Relaxed structures: CdGa2Te4

Biaxial strain was applied to CdGa2Te4 in the (100) plane. Positive strain is tensile. The atoms and the rest of the lattice relaxed, so that the only stress is the imposed one.

CdGa2Te4 (I-4), -2% biaxial strain in the (100) plane, relaxed in PBEsol (VASP):
{"group": "C2", "cell": {"a": 8.628, "b": 11.557, "c": 5.981, "beta": 133.83}, "sites": [["Cd", "2a", 0, 0.0012, 0], ["Ga", "2a", 0, 0.4987, 0], ["Ga", "2b", 0, 0.7508, 0.5], ["Te", "4c", 0.2201, 0.3586, 0.4779], ["Te", "4c", 0.248, 0.141, 0.9656]]}

CdGa2Te4 (I-4), -1% biaxial strain in the (100) plane, relaxed in PBEsol (VASP):
{"group": "C2", "cell": {"a": 8.63, "b": 11.675, "c": 6.042, "beta": 134.42}, "sites": [["Cd", "2a", 0, 0.0006, 0], ["Ga", "2a", 0, 0.4994, 0], ["Ga", "2b", 0, 0.7504, 0.5], ["Te", "4c", 0.2202, 0.3593, 0.4758], ["Te", "4c", 0.2471, 0.1405, 0.9659]]}

CdGa2Te4 (I-4), +1% biaxial strain in the (100) plane, relaxed in PBEsol (VASP):
{"group": "C2", "cell": {"a": 8.631, "b": 11.911, "c": 6.042, "beta": 134.42}, "sites": [["Cd", "2a", 0, 0.0008, 0], ["Ga", "2a", 0, 0.4993, 0], ["Ga", "2b", 0, 0.7504, 0.5], ["Te", "4c", 0.2217, 0.3606, 0.9673], ["Te", "4c", 0.2486, 0.1392, 0.5286]]}

CdGa2Te4 (I-4), +2% biaxial strain in the (100) plane, relaxed in PBEsol (VASP):
{"group": "C2", "cell": {"a": 8.631, "b": 12.029, "c": 5.979, "beta": 133.84}, "sites": [["Cd", "2a", 0, 0.0016, 0], ["Ga", "2a", 0, 0.4986, 0], ["Ga", "2b", 0, 0.7507, 0.5], ["Te", "4c", 0.2233, 0.3612, 0.9682], ["Te", "4c", 0.2492, 0.6384, 0.469]]}

CdGa2Te4 (I-4), +2% biaxial strain in the (100) plane, other dimensions held, relaxed in PBEsol (VASP):
{"group": "C2", "cell": {"a": 8.718, "b": 12.029, "c": 6.103, "beta": 134.43}, "sites": [["Cd", "2a", 0, 0.9992, 0], ["Ga", "2a", 0, 0.5007, 0], ["Ga", "2b", 0, 0.2497, 0.5], ["Te", "4c", 0.2249, 0.6381, 0.4757], ["Te", "4c", 0.2478, 0.3621, 0.0246]]}
